Computed properties of Sn4GeSe10 (P-3m1)

The starting structure is that of SnSe2 (P-3m1), with 1/5 of the Sn replaced by Ge in one ordered arrangement.

Method
Structure relaxed by PBE+D3(BJ) in the program GPAW. Relaxed separately: the machine-learned potential MACE-MPA-0+D3(BJ).

Computing times, on virtual CPUs of a shared server
Method | k-points | One run
PBE+D3(BJ) (GPAW) | 8×8×1 | 2.9 min on 4 CPUs
MACE-MPA-0+D3(BJ) | n/a | under 1 s on 1 CPU
One run is the wall time to compute the 15-atom cell from scratch, at fixed geometry with those k-points, plus any analysis of its bands, orbitals and charges, which differs between methods.

Properties
Property | Method and value
Formation energy (eV/atom) | PBE+D3(BJ) gives −0.321, MACE-MPA-0+D3(BJ) gives −0.362
Volume per atom (Å³) | PBE+D3(BJ) gives 24.78, MACE-MPA-0+D3(BJ) gives 24.96
Bulk modulus (GPa) | MACE-MPA-0+D3(BJ) gives 27

It has no band gap in PBE+D3(BJ).

Stability
At 0 K, MACE-MPA-0+D3(BJ) finds no imaginary vibration in a supercell of 60 atoms.

Structure
data_Sn4GeSe10
_symmetry_space_group_name_H-M 'P-3m1'
_symmetry_Int_Tables_number 164
_cell_length_a 3.793
_cell_length_b 3.793
_cell_length_c 29.832
_cell_angle_alpha 90
_cell_angle_beta 90
_cell_angle_gamma 120
loop_
_atom_site_label
_atom_site_fract_x
_atom_site_fract_y
_atom_site_fract_z
Ge1 0 0 0
Se1 0.6667 0.3333 0.1403
Se2 0.3333 0.6667 0.0488
Se3 0.6667 0.3333 0.3444
Se4 0.3333 0.6667 0.248
Se5 0.3333 0.6667 0.452
Sn1 0 0 0.1942
Sn2 0 0 0.3982

Sn has 6 Se at 2.72 Å; Ge has 6 Se at 2.63 Å.